Hexagonal NaGaGe from first principles

NaGaGe was derived from NaGaSi (P63/mmc) by replacing Si by Ge.

How was it computed?
Structure relaxed by HSE06 in the program VASP. Relaxed separately: r2SCAN (VASP) and the machine-learned potential SevenNet-l3i5.

Computing times, on virtual CPUs of a shared AMD EPYC server
Method | k-points | One run
HSE06 (VASP) | 4×4×2 | 8.6 min on 6 CPUs
r2SCAN (VASP) | 10×10×4 | 2.9 min on 1 CPU
TASK (VASP) | 10×10×4 | 14 min on 1 CPU
CAM-B3LYP (VASP) | 6×6×2 | 4.2 min on 16 CPUs
SevenNet-l3i5 | n/a | under 1 s on 1 CPU
One run is the wall time to compute the 6-atom cell from scratch, at fixed geometry with those k-points, plus any analysis of its bands, orbitals and charges, which differs between methods. Semilocal runs correct the energies, forces and stresses of HSE06 (VASP) for a coarse k-mesh, and a single run's time leaves them out.

The HSE06 k-mesh is coarse, which can put its gap about 0.05 eV off.

Where are the atoms?
The crystal is hexagonal (P63/mmc). Its primitive cell in JSON:
{"lattice_angstrom": [[4.1837, 0.0, 0.0], [-2.0918, 3.6232, 0.0], [0.0, 0.0, 9.4555]], "species": ["Na", "Na", "Ge", "Ge", "Ga", "Ga"], "fractional": [[0.0, 0.0, 0.0], [0.0, 0.0, 0.5], [0.3333, 0.6667, 0.75], [0.6667, 0.3333, 0.25], [0.3333, 0.6667, 0.25], [0.6667, 0.3333, 0.75]]}

What does the calculation predict?
Property | HSE06 | r2SCAN | SevenNet-l3i5
Band gap (eV) | 0.68 | 0.50 | n/a
Formation energy (eV/atom) | −0.165 | −0.219 | −0.155
Volume per atom (Å³) | 23.89 | 23.34 | 24.39
Bulk modulus (GPa) | n/a | n/a | 31
Harmonic-mean electron mass (m_e) | n/a | 0.400 | n/a
Harmonic-mean hole mass (m_e) | n/a | 0.10 | n/a

In HSE06 the gap is indirect. CAM-B3LYP typically makes a semiconductor's gap 2.5 eV too wide. The hybrid CAM-B3LYP in the program VASP disagrees on the band gap, giving 2.86 eV.

What is known of its stability?
At 0 K, PBEsol in the program VASP finds it unstable, with imaginary vibration at the zone centre (down to 30i cm⁻¹).